Crystal record: TiRuNiAl (P4mm)

The starting structure is that of RuAl (Pm-3m), with half of the Al replaced by Ti and half of the Ru replaced by Ni in one ordered arrangement.

Method
The geometry is from PBEsol (VASP, 450 eV cutoff) under symmetry constraints. Single-point runs followed with LAK (VASP). Values from the machine-learned potential PET-OMat-S follow a separate relaxation.

Computing times, on virtual CPUs of a shared server
Method | k-points | One run
PBEsol (VASP) | 11×11×6 | 51 s on 1 CPU
LAK (VASP) | 11×11×6 | 4.3 min on 1 CPU
PET-OMat-S | n/a | under 1 s on 1 CPU
One run is the wall time to compute the 4-atom cell from scratch, at fixed geometry with those k-points, plus any analysis of its bands, orbitals and charges, which differs between methods.

The density of states is a broadened average over interpolated bands, and can be 20% or more from the value at the Fermi level itself. The properties listed below are for a state with no moment on Ni. The Fermi velocity is from interpolated bands, which at times puts it 10 to 20% too low.

Structure
{"space_group": "P4mm (No. 99)", "abc_angstrom": [3.037, 3.037, 5.692], "angles": [90, 90, 90], "sites": [["Al", "1a", 0, 0, 0.508], ["Ti", "1a", 0, 0, 0.9994], ["Ni", "1b", 0.5, 0.5, 0.7461], ["Ru", "1b", 0.5, 0.5, 0.2465]]}

Stability
At 0 K, PET-OMat-S finds no imaginary vibration in a supercell of 16 atoms.

Properties
Formation energy (eV/atom): PBEsol gives −0.668, PET-OMat-S gives −0.660
Volume per atom (Å³): PBEsol gives 13.12, PET-OMat-S gives 13.56
Bulk modulus (GPa): PET-OMat-S gives 177
Density of states at E_F (states/eV per atom): PBEsol gives 0.38, LAK gives 0.31
Mean Fermi velocity (10⁵ m/s): PBEsol gives 3.5, LAK gives 4.3

It has no band gap in PBEsol, and the states at the Fermi level are mainly Ni d, Ti d and Ru d. With 15×15×8 k-points in place of 11×11×6, PBEsol gives a mean Fermi velocity of 3.8 × 10⁵ m/s.